Relaxed structures: Mg2STe

Films of Mg2STe with (010) faces were cut to different thicknesses. Each has the bulk's composition, and bare surfaces. Indices refer to the conventional cell of the ordered crystal (Cm). The in-plane lattice was held at the bulk's, and all atoms relaxed.

The (010) surface of Mg2STe (Cm), 4.3 Å film, relaxed in PBE (VASP):
16
Lattice="13.9533 -0.0003 0 -0.0077 7.4565 0 0 0 15.1683" pbc="T T F"
Te 9.282 6.105 5.778
Te 13.149 1.339 5.934
Mg 10.572 0.858 6.755
S 5.842 1.287 6.809
S 2.574 6.177 6.96
Mg 0.23 6.599 7.211
Mg 7.03 6.722 7.22
Mg 10.643 4.467 7.52
Mg 3.67 0.738 7.648
Mg 0.057 2.994 7.948
Mg 7.211 2.871 7.957
S 9.555 2.448 8.208
Mg 3.591 4.586 8.413
S 12.815 5.015 8.359
Te 6.169 5.067 9.234
Te 2.309 2.377 9.39

The (010) surface of Mg2STe (Cm), 6.5 Å film, relaxed in PBE (VASP):
24
Lattice="13.9533 -0.0003 0 -0.0077 7.4565 0 0 0 17.3366" pbc="T T F"
Te 13.035 1.627 6.192
Te 9.708 5.932 6.183
S 6.111 1.158 6.559
S 2.481 6.21 6.556
Mg 7.131 6.492 6.809
Mg 3.772 0.744 6.851
Mg 10.498 0.994 6.914
Mg 0.16 6.669 6.946
Mg 6.89 2.178 8.668
Te 2.556 2.445 8.668
S 9.475 2.382 8.668
Mg 13.705 2.77 8.668
Te 5.955 4.847 8.668
Mg 10.45 4.817 8.668
Mg 3.131 5.173 8.668
S 13.048 5.213 8.668
Mg 10.498 0.994 10.422
Mg 0.16 6.669 10.39
Mg 3.772 0.744 10.486
Mg 7.131 6.492 10.528
S 6.111 1.158 10.777
S 2.481 6.21 10.78
Te 13.035 1.627 11.145
Te 9.708 5.932 11.154

The (010) surface of Mg2STe (Cm), 8.7 Å film, relaxed in PBE (VASP):
32
Lattice="13.9533 -0.0003 0 -0.0077 7.4565 0 0 0 19.505" pbc="T T F"
Te 9.683 5.983 6.011
Te 13.044 1.493 6.067
S 6.123 1.198 6.618
S 2.496 6.238 6.7
Mg 7.202 6.565 6.927
Mg 3.826 0.733 7.042
Mg 10.56 0.918 7.04
Mg 0.188 6.682 7.157
Mg 13.808 2.715 8.416
Mg 10.492 4.762 8.379
Mg 6.904 2.297 8.637
S 9.463 2.443 8.62
S 13.039 5.056 8.671
Mg 3.212 5.153 8.721
Te 2.609 2.44 8.835
Te 6.004 4.973 8.816
Te 12.985 1.245 10.689
Te 9.582 6.168 10.67
S 6.066 1.328 10.834
Mg 10.193 1.424 10.784
Mg 13.877 6.025 10.868
S 2.482 6.171 10.885
Mg 3.519 1.034 11.126
Mg 6.827 6.443 11.089
Mg 7.168 2.954 12.348
Mg 10.799 4.461 12.463
Mg 3.58 4.647 12.465
Mg 0.229 2.836 12.578
S 9.477 2.51 12.805
S 13.096 4.926 12.887
Te 6.064 5.222 13.438
Te 2.71 2.255 13.494

The (010) surface of Mg2STe (Cm), 10.8 Å film, relaxed in PBE (VASP):
40
Lattice="13.9533 -0.0003 0 -0.0077 7.4565 0 0 0 21.6733" pbc="T T F"
Te 13.025 1.553 6.134
Te 9.778 5.966 6.099
S 6.184 1.181 6.617
S 2.498 6.216 6.663
Mg 7.245 6.535 6.837
Mg 3.869 0.694 6.914
Mg 10.569 0.933 7.116
Mg 0.209 6.721 7.141
Mg 13.802 2.755 8.493
Mg 10.516 4.773 8.507
Te 2.615 2.447 8.614
Te 5.99 4.895 8.616
Mg 6.924 2.243 8.693
S 9.472 2.446 8.712
S 13.061 5.116 8.701
Mg 3.201 5.156 8.719
Mg 3.546 1.055 10.837
S 6.09 1.182 10.837
Mg 10.225 1.432 10.837
Te 13.008 1.39 10.837
Te 9.648 6.136 10.837
Mg 13.863 6.13 10.837
S 2.45 6.238 10.837
Mg 6.865 6.299 10.837
Mg 6.924 2.243 12.98
S 9.472 2.446 12.961
S 13.061 5.116 12.972
Mg 3.201 5.156 12.955
Te 2.615 2.447 13.059
Te 5.99 4.895 13.058
Mg 13.802 2.755 13.18
Mg 10.516 4.773 13.166
Mg 0.209 6.721 14.532
Mg 10.569 0.933 14.557
Mg 3.869 0.694 14.759
Mg 7.245 6.535 14.836
S 2.498 6.216 15.01
S 6.184 1.181 15.056
Te 13.025 1.553 15.539
Te 9.778 5.966 15.575
